Relaxed structures: Cu2GaAlS4

In Cu2GaAlS4, every S atom was replaced by Se or Te. Each began in the structure of Cu2GaAlS4, and the atoms and the lattice relaxed within its symmetry.

Cu2GaAlS4 (I-4), relaxed in MS-B86bl (VASP):
{"group": "I-4", "cell": {"a": 5.343, "c": 10.527}, "sites": [["Al", "2c", 0, 0.5, 0.25], ["Cu", "2a", 0, 0, 0], ["Cu", "2d", 0, 0.5, 0.75], ["Ga", "2b", 0, 0, 0.5], ["S", "8g", 0.2467, 0.2523, 0.3739]]}

Cu2GaAlSe4 (I-4), relaxed in r2SCAN (our DFT code):
{"group": "I-4", "cell": {"a": 5.603, "c": 11.068}, "sites": [["Al", "2c", 0, 0.5, 0.25], ["Cu", "2a", 0, 0, 0], ["Cu", "2d", 0, 0.5, 0.75], ["Ga", "2b", 0, 0, 0.5], ["Se", "8g", 0.2483, 0.7506, 0.1259]]}

Cu2GaAlTe4 (I-4), relaxed in r2SCAN (our DFT code):
{"group": "I-4", "cell": {"a": 6.038, "c": 12.011}, "sites": [["Al", "2c", 0, 0.5, 0.25], ["Cu", "2a", 0, 0, 0], ["Cu", "2d", 0, 0.5, 0.75], ["Ga", "2b", 0, 0, 0.5], ["Te", "8g", 0.2402, 0.2495, 0.8746]]}

Cu2GaAlTe4 (I-4), relaxed in MS-B86bl (VASP):
{"group": "I-4", "cell": {"a": 6.039, "c": 12.05}, "sites": [["Al", "2c", 0, 0.5, 0.25], ["Cu", "2a", 0, 0, 0], ["Cu", "2d", 0, 0.5, 0.75], ["Ga", "2b", 0, 0, 0.5], ["Te", "8g", 0.2364, 0.2494, 0.8746]]}

Cu2GaAlSe4 (I-4), held on the lattice of Cu2GaAlS4, relaxed in r2SCAN (our DFT code):
{"group": "I-4", "cell": {"a": 5.308, "c": 10.49}, "sites": [["Al", "2c", 0, 0.5, 0.25], ["Cu", "2a", 0, 0, 0], ["Cu", "2d", 0, 0.5, 0.75], ["Ga", "2b", 0, 0, 0.5], ["Se", "8g", 0.2453, 0.2486, 0.8742]]}

Cu2GaAlSe4 (I-4), held on the lattice of Cu2GaAlS4, relaxed in PBEsol (our DFT code):
{"group": "I-4", "cell": {"a": 5.268, "c": 10.468}, "sites": [["Al", "2c", 0, 0.5, 0.25], ["Cu", "2a", 0, 0, 0], ["Cu", "2d", 0, 0.5, 0.75], ["Ga", "2b", 0, 0, 0.5], ["Se", "8g", 0.2423, 0.2488, 0.8743]]}
